Relaxed structures: TaMnFeSn

Films of TaMnFeSn with (110) faces were cut to different thicknesses. Each has the bulk's composition, and bare surfaces. The in-plane lattice was held at the bulk's, and all atoms relaxed.

The (110) surface of TaMnFeSn (F-43m), 6.4 Å film, spin-polarized, relaxed in r2SCAN:
12
Lattice="6.0926 0 0 0 4.3081 0 0 0 17.2889" pbc="T T F"
Sn 0.034 2.154 6.106
Mn 4.494 0 6.192
Fe 1.573 0 6.541
Ta 2.996 2.154 6.508
Sn 3.142 0 8.644
Ta 6.063 0 8.644
Mn 1.473 2.154 8.644
Fe 4.638 2.154 8.644
Fe 1.573 0 10.748
Ta 2.996 2.154 10.781
Mn 4.494 0 11.097
Sn 0.034 2.154 11.182

The (110) surface of TaMnFeSn (F-43m), 6.4 Å film, spin-polarized, relaxed in PBEsol (doubtful):
12
Lattice="6.0655 0 0 0 4.2889 0 0 0 17.2889" pbc="T T F"
Sn 0.037 2.144 6.21
Mn 4.554 0 6.479
Ta 2.966 2.144 6.578
Fe 1.511 0 6.656
Ta 0.009 0 8.644
Sn 3.07 0 8.644
Mn 1.525 2.144 8.644
Fe 4.556 2.144 8.644
Fe 1.511 0 10.633
Ta 2.966 2.144 10.711
Mn 4.554 0 10.81
Sn 0.037 2.144 11.079

The (110) surface of TaMnFeSn (F-43m), 6.4 Å film, spin-polarized, relaxed in r2SCAN+rVV10:
12
Lattice="6.0751 0 0 0 4.2957 0 0 0 17.2889" pbc="T T F"
Sn 0.034 2.148 6.114
Mn 4.482 0 6.201
Fe 1.568 0 6.545
Ta 2.989 2.148 6.512
Sn 3.132 0 8.644
Ta 6.046 0 8.644
Mn 1.465 2.148 8.644
Fe 4.626 2.148 8.644
Fe 1.568 0 10.744
Ta 2.989 2.148 10.777
Mn 4.482 0 11.088
Sn 0.034 2.148 11.175

The (110) surface of TaMnFeSn (F-43m), 8.6 Å film, spin-polarized, relaxed in r2SCAN:
16
Lattice="6.0926 0 0 0 4.3081 0 0 0 19.4334" pbc="T T F"
Sn 0.041 2.154 5.906
Mn 4.514 0 6.28
Ta 3.007 2.154 6.369
Fe 1.567 0 6.511
Mn 1.479 2.154 8.391
Fe 4.625 2.154 8.444
Ta 6.059 0 8.596
Sn 3.078 0 8.702
Sn 0.032 2.154 10.731
Ta 3.013 2.154 10.837
Fe 1.579 0 10.99
Mn 4.525 0 11.042
Fe 4.613 2.154 12.923
Ta 6.053 0 13.065
Mn 1.468 2.154 13.153
Sn 3.087 0 13.527

The (110) surface of TaMnFeSn (F-43m), 8.6 Å film, spin-polarized, relaxed in PBEsol (doubtful):
16
Lattice="6.0655 0 0 0 4.2889 0 0 0 19.4334" pbc="T T F"
Sn 0.022 2.144 6.215
Mn 4.492 0 6.488
Ta 2.965 2.144 6.544
Fe 1.56 0 6.652
Ta 0.018 0 8.613
Mn 1.533 2.144 8.575
Fe 4.553 2.144 8.564
Sn 3.053 0 8.723
Sn 0.02 2.144 10.71
Ta 3.051 2.144 10.82
Fe 1.52 0 10.869
Mn 4.566 0 10.859
Fe 4.592 2.144 12.781
Ta 5.997 0 12.889
Mn 1.459 2.144 12.945
Sn 3.055 0 13.219

The (110) surface of TaMnFeSn (F-43m), 8.6 Å film, spin-polarized, relaxed in r2SCAN+rVV10:
16
Lattice="6.0751 0 0 0 4.2957 0 0 0 19.4334" pbc="T T F"
Sn 0.039 2.148 5.923
Mn 4.501 0 6.297
Ta 3 2.148 6.377
Fe 1.562 0 6.522
Mn 1.476 2.148 8.399
Fe 4.611 2.148 8.45
Ta 6.043 0 8.601
Sn 3.069 0 8.706
Sn 0.032 2.148 10.728
Ta 3.005 2.148 10.833
Fe 1.573 0 10.983
Mn 4.514 0 11.035
Fe 4.599 2.148 12.911
Ta 6.037 0 13.056
Mn 1.463 2.148 13.137
Sn 3.077 0 13.511

The (110) surface of TaMnFeSn (F-43m), 10.7 Å film, spin-polarized, relaxed in r2SCAN:
20
Lattice="6.0926 0 0 0 4.3081 0 0 0 21.5778" pbc="T T F"
Sn 0.027 2.154 5.928
Mn 4.469 0 6.149
Ta 2.99 2.154 6.343
Fe 1.601 0 6.396
Mn 1.469 2.154 8.406
Ta 6.06 0 8.491
Fe 4.642 2.154 8.46
Sn 3.076 0 8.59
Fe 1.52 0 10.789
Mn 4.61 0 10.789
Sn 0.032 2.154 10.789
Ta 3.05 2.154 10.789
Sn 3.076 0 12.987
Ta 6.06 0 13.087
Fe 4.642 2.154 13.118
Mn 1.469 2.154 13.172
Fe 1.601 0 15.182
Ta 2.99 2.154 15.235
Mn 4.469 0 15.429
Sn 0.027 2.154 15.65

The (110) surface of TaMnFeSn (F-43m), 10.7 Å film, spin-polarized, relaxed in PBEsol (doubtful):
20
Lattice="6.0655 0 0 0 4.2889 0 0 0 21.5778" pbc="T T F"
Sn 0.022 2.144 6.224
Mn 4.494 0 6.466
Fe 1.558 0 6.64
Ta 2.954 2.144 6.554
Ta 0.014 0 8.612
Mn 1.525 2.144 8.604
Fe 4.561 2.144 8.59
Sn 3.055 0 8.698
Fe 1.5 0 10.789
Mn 4.574 0 10.789
Sn 0.004 2.144 10.789
Ta 3.048 2.144 10.789
Sn 3.055 0 12.88
Ta 0.014 0 12.966
Mn 1.525 2.144 12.974
Fe 4.561 2.144 12.988
Fe 1.558 0 14.937
Ta 2.954 2.144 15.024
Mn 4.494 0 15.112
Sn 0.022 2.144 15.354

The (110) surface of TaMnFeSn (F-43m), 10.7 Å film, spin-polarized, relaxed in r2SCAN+rVV10:
20
Lattice="6.0751 0 0 0 4.2957 0 0 0 21.5778" pbc="T T F"
Sn 0.026 2.148 5.95
Mn 4.456 0 6.166
Fe 1.594 0 6.413
Ta 2.984 2.148 6.356
Mn 1.468 2.148 8.418
Ta 6.043 0 8.502
Fe 4.625 2.148 8.472
Sn 3.067 0 8.599
Fe 1.515 0 10.789
Mn 4.597 0 10.789
Sn 0.032 2.148 10.789
Ta 3.041 2.148 10.789
Sn 3.067 0 12.979
Ta 6.043 0 13.076
Fe 4.625 2.148 13.106
Mn 1.468 2.148 13.16
Fe 1.594 0 15.165
Ta 2.984 2.148 15.222
Mn 4.456 0 15.412
Sn 0.026 2.148 15.628

The (110) surface of TaMnFeSn (F-43m), 12.9 Å film, spin-polarized, relaxed in r2SCAN:
24
Lattice="6.0926 0 0 0 4.3081 0 0 0 23.7223" pbc="T T F"
Sn 0.023 2.154 5.809
Mn 4.484 0 6.104
Ta 2.986 2.154 6.248
Fe 1.563 0 6.37
Mn 1.477 2.154 8.272
Ta 6.058 0 8.439
Fe 4.619 2.154 8.353
Sn 3.069 0 8.546
Sn 0.036 2.154 10.622
Ta 3.051 2.154 10.705
Fe 1.568 0 10.835
Mn 4.576 0 10.81
Mn 1.53 2.154 12.912
Fe 4.614 2.154 12.888
Ta 0.005 0 13.017
Sn 3.082 0 13.101
Sn 0.022 2.154 15.176
Ta 3.012 2.154 15.283
Fe 1.573 0 15.369
Mn 4.523 0 15.45
Fe 4.609 2.154 17.352
Ta 6.032 0 17.474
Mn 1.438 2.154 17.618
Sn 3.069 0 17.913

The (110) surface of TaMnFeSn (F-43m), 12.9 Å film, spin-polarized, relaxed in PBEsol (doubtful):
24
Lattice="6.0655 0 0 0 4.2889 0 0 0 23.7223" pbc="T T F"
Sn 0.021 2.144 6.218
Mn 4.495 0 6.471
Fe 1.556 0 6.645
Ta 2.953 2.144 6.552
Ta 0.013 0 8.612
Mn 1.523 2.144 8.594
Fe 4.561 2.144 8.583
Sn 3.055 0 8.703
Fe 1.51 0 10.804
Mn 4.563 0 10.812
Sn 0.003 2.144 10.77
Ta 3.043 2.144 10.79
Ta 0.01 0 12.932
Mn 1.53 2.144 12.91
Fe 4.543 2.144 12.919
Sn 3.036 0 12.952
Sn 0.022 2.144 15.019
Fe 1.529 0 15.139
Mn 4.555 0 15.128
Ta 3.045 2.144 15.11
Fe 4.588 2.144 17.078
Ta 5.986 0 17.17
Mn 1.462 2.144 17.251
Sn 3.054 0 17.504

The (110) surface of TaMnFeSn (F-43m), 12.9 Å film, spin-polarized, relaxed in r2SCAN+rVV10:
24
Lattice="6.0751 0 0 0 4.2957 0 0 0 23.7223" pbc="T T F"
Sn 0.021 2.148 5.836
Mn 4.471 0 6.14
Ta 2.979 2.148 6.264
Fe 1.556 0 6.394
Mn 1.476 2.148 8.291
Fe 4.604 2.148 8.368
Ta 6.042 0 8.454
Sn 3.06 0 8.562
Sn 0.035 2.148 10.629
Ta 3.044 2.148 10.709
Fe 1.56 0 10.838
Mn 4.565 0 10.814
Mn 1.528 2.148 12.908
Fe 4.598 2.148 12.885
Ta 0.007 0 13.013
Sn 3.073 0 13.093
Sn 0.022 2.148 15.16
Ta 3.004 2.148 15.268
Fe 1.567 0 15.354
Mn 4.513 0 15.431
Fe 4.594 2.148 17.329
Ta 6.016 0 17.458
Mn 1.433 2.148 17.582
Sn 3.059 0 17.886
